Relaxed structures: PtIr3GeSi3

A uniaxial stress strained PtIr3GeSi3 along [010]. Positive strain is tensile. Indices refer to the conventional cell of the ordered crystal (Pm). The atoms and the rest of the lattice relaxed, so that the only stress is the imposed one.

PtIr3GeSi3 (Pm), +0.8% uniaxial strain along [010], relaxed in PBEsol (VASP):
{"group": "Pm", "cell": {"a": 5.483, "b": 3.481, "c": 6.149, "beta": 90.39}, "sites": [["Ge", "1a", 0.1801, 0, 0.4224], ["Ir", "1a", 0.9976, 0, 0.7997], ["Ir", "1b", 0.502, 0.5, 0.2929], ["Ir", "1b", 0.9936, 0.5, 0.193], ["Pt", "1a", 0.5026, 0, 0.7109], ["Si", "1a", 0.6873, 0, 0.0814], ["Si", "1b", 0.3119, 0.5, 0.9289], ["Si", "1b", 0.825, 0.5, 0.5709]]}

PtIr3GeSi3 (Pm), +1.6% uniaxial strain along [010], relaxed in PBEsol (VASP):
{"group": "Pm", "cell": {"a": 5.474, "b": 3.509, "c": 6.126, "beta": 90.38}, "sites": [["Ge", "1a", 0.1798, 0, 0.421], ["Ir", "1a", 0.9976, 0, 0.7999], ["Ir", "1b", 0.502, 0.5, 0.2929], ["Ir", "1b", 0.9935, 0.5, 0.193], ["Pt", "1a", 0.5024, 0, 0.7109], ["Si", "1a", 0.6872, 0, 0.0827], ["Si", "1b", 0.312, 0.5, 0.9275], ["Si", "1b", 0.8255, 0.5, 0.5723]]}

PtIr3GeSi3 (Pm), +2.4% uniaxial strain along [010], relaxed in PBEsol (VASP):
{"group": "Pm", "cell": {"a": 5.465, "b": 3.536, "c": 6.102, "beta": 90.39}, "sites": [["Ge", "1a", 0.1795, 0, 0.4195], ["Ir", "1a", 0.9976, 0, 0.8002], ["Ir", "1b", 0.5021, 0.5, 0.2928], ["Ir", "1b", 0.9935, 0.5, 0.1929], ["Pt", "1a", 0.5023, 0, 0.7108], ["Si", "1a", 0.6871, 0, 0.0841], ["Si", "1b", 0.3121, 0.5, 0.926], ["Si", "1b", 0.8259, 0.5, 0.5737]]}

PtIr3GeSi3 (Pm), +2.4% uniaxial strain along [010], other dimensions held, relaxed in PBEsol (VASP):
{"group": "Pm", "cell": {"a": 5.492, "b": 3.536, "c": 6.171, "beta": 90.42}, "sites": [["Ge", "1a", 0.1809, 0, 0.4205], ["Ir", "1a", 0.9956, 0, 0.7987], ["Ir", "1b", 0.5036, 0.5, 0.2912], ["Ir", "1b", 0.9951, 0.5, 0.1938], ["Pt", "1a", 0.5004, 0, 0.7128], ["Si", "1a", 0.6888, 0, 0.0832], ["Si", "1b", 0.3106, 0.5, 0.9273], ["Si", "1b", 0.8249, 0.5, 0.5724]]}
